Relaxed structures: FeNiB

Biaxial strain was applied to FeNiB in the (010) plane. Positive strain is tensile. Indices refer to the conventional cell of the ordered crystal (Fmmm). On the tetragonal axes of the simpler crystal in which Fe and Ni aren't told apart, (010) is of the type {110}. The atoms and the rest of the lattice relaxed, so that the only stress is the imposed one.

FeNiB (Fmmm), spin-polarized, relaxed in PBE (GPAW):
{"group": "Fmmm", "cell": {"a": 4.213, "b": 7.055, "c": 7.234}, "sites": [["B", "8f", 0.25, 0.25, 0.25], ["Fe", "8h", 0, 0.1681, 0.5], ["Ni", "8i", 0, 0, 0.1683]]}

FeNiB (Fmmm), -1% biaxial strain in the (010) plane, spin-polarized, relaxed in PBE (GPAW):
{"group": "Fmmm", "cell": {"a": 4.17, "b": 7.106, "c": 7.161}, "sites": [["B", "8f", 0.25, 0.25, 0.25], ["Fe", "8h", 0, 0.1669, 0.5], ["Ni", "8i", 0, 0, 0.168]]}

FeNiB (Fmmm), -2% biaxial strain in the (010) plane, spin-polarized, relaxed in PBE (GPAW):
{"group": "Fmmm", "cell": {"a": 4.128, "b": 7.089, "c": 7.163}, "sites": [["B", "8f", 0.25, 0.25, 0.25], ["Fe", "8i", 0, 0, 0.3344], ["Ni", "8h", 0, 0.1677, 0]]}

FeNiB (Fmmm), -3% biaxial strain in the (010) plane, spin-polarized, relaxed in PBE (GPAW):
{"group": "Fmmm", "cell": {"a": 4.086, "b": 7.017, "c": 7.227}, "sites": [["B", "8f", 0.25, 0.25, 0.25], ["Fe", "8i", 0, 0, 0.3359], ["Ni", "8h", 0, 0.1675, 0]]}

FeNiB (Fmmm), -3% biaxial strain in the (010) plane, other dimensions held, spin-polarized, relaxed in PBE (GPAW):
{"group": "Fmmm", "cell": {"a": 4.086, "b": 7.017, "c": 7.055}, "sites": [["B", "8f", 0.25, 0.25, 0.25], ["Fe", "8i", 0, 0, 0.3349], ["Ni", "8h", 0, 0.1671, 0]]}
